Relaxed structures: Mg3MnTe4

One point defect at a time was put into Mg3MnTe4: Mn interstitial; H interstitial. The perfect cell has 32 atoms. Its lattice was held, and the atoms relaxed.

Mg3MnTe4 (P-4m2), spin-polarized, relaxed in LDA (GPAW):
{"group": "P-4m2", "cell": {"a": 4.438, "c": 12.561}, "sites": [["Mg", "1c", 0.5, 0.5, 0.5], ["Mg", "2e", 0, 0, 0.2422], ["Mn", "1b", 0.5, 0.5, 0], ["Te", "2g", 0, 0.5, 0.3711], ["Te", "2g", 0, 0.5, 0.8883]]}

A neutral Mn interstitial in Mg3MnTe4 (P-4m2), 32-atom cell, spin-polarized, relaxed in LDA (GPAW) (doubtful: the result may have an error that comes from the set-up or the analysis):
33
Lattice="0 8.8754 0 8.8754 0 0 -4.4377 -4.4377 -12.5614" pbc="T T T"
Mn 4.283 -2.219 -11.329
Te -2.325 -0.018 -11.185
Te 2.224 -0.04 -11.184
Te -2.325 4.456 -11.185
Te 2.224 4.478 -11.184
Mg -0.051 -0.034 -9.594
Mg -0.051 4.472 -9.594
Mg 4.391 0.173 -9.495
Mg 4.391 4.264 -9.495
Te 4.376 -2.219 -8.112
Te -0.058 2.219 -7.992
Te -0.063 -2.219 -7.934
Te 4.373 2.219 -7.742
Mg 2.206 -2.219 -6.383
Mg 6.544 -2.219 -6.379
Mg -2.192 2.219 -6.254
Mg 2.069 2.219 -6.247
Te 2.203 -0.041 -4.709
Te 6.543 -0.036 -4.708
Te 2.203 4.478 -4.709
Te 6.543 4.474 -4.708
Mg -0.064 -0.093 -3.176
Mg -0.064 4.53 -3.176
Mg 4.372 0.048 -2.987
Mg 4.372 4.39 -2.987
Te -0.084 2.219 -1.678
Te -0.052 6.657 -1.444
Te 4.391 6.657 -1.389
Te 4.315 2.219 -1.302
Mn 6.707 2.219 -0.098
Mn 1.928 2.219 -0.019
Mn 2.144 6.657 -0.029
Mn 6.625 6.657 -0.017

A neutral H interstitial in Mg3MnTe4 (P-4m2), 32-atom cell, spin-polarized, relaxed in LDA (GPAW):
33
Lattice="0 8.8754 0 8.8754 0 0 -4.4377 -4.4377 -12.5614" pbc="T T T"
Mn -2.219 -2.308 -12.458
Mn -2.219 2.141 -12.52
Mn 2.219 2.268 -12.485
Te 2.219 4.606 -11.231
Te -2.219 -0.07 -11.098
Te 2.219 0.019 -11.1
Te -2.219 4.341 -11.089
Mg 0.001 -0.047 -9.456
Mg 4.436 -0.047 -9.457
Mg 0.05 4.415 -9.519
Mg 4.388 4.415 -9.519
Te 0 -2.274 -7.854
Te 4.438 -2.274 -7.854
Te 0.019 2.201 -7.878
Te 4.419 2.201 -7.878
Mg 6.657 2.186 -6.274
Mg 2.219 2.189 -6.227
Mg 2.219 6.602 -6.235
Mg 6.657 6.584 -6.233
Te 2.218 -0.047 -4.625
Te 6.656 -0.044 -4.648
Te 2.22 4.4 -4.597
Te 6.658 4.368 -4.605
Mg -0.007 -0.104 -3.018
Mg 4.444 -0.105 -3.019
Mg -0.006 4.343 -2.975
Mg 4.446 4.342 -2.975
Te 0.051 2.11 -1.369
Te 4.386 2.109 -1.369
Te -0.01 6.578 -1.348
Te 4.449 6.578 -1.348
H 6.656 3.59 -1.147
Mn 6.656 2.395 -0.136
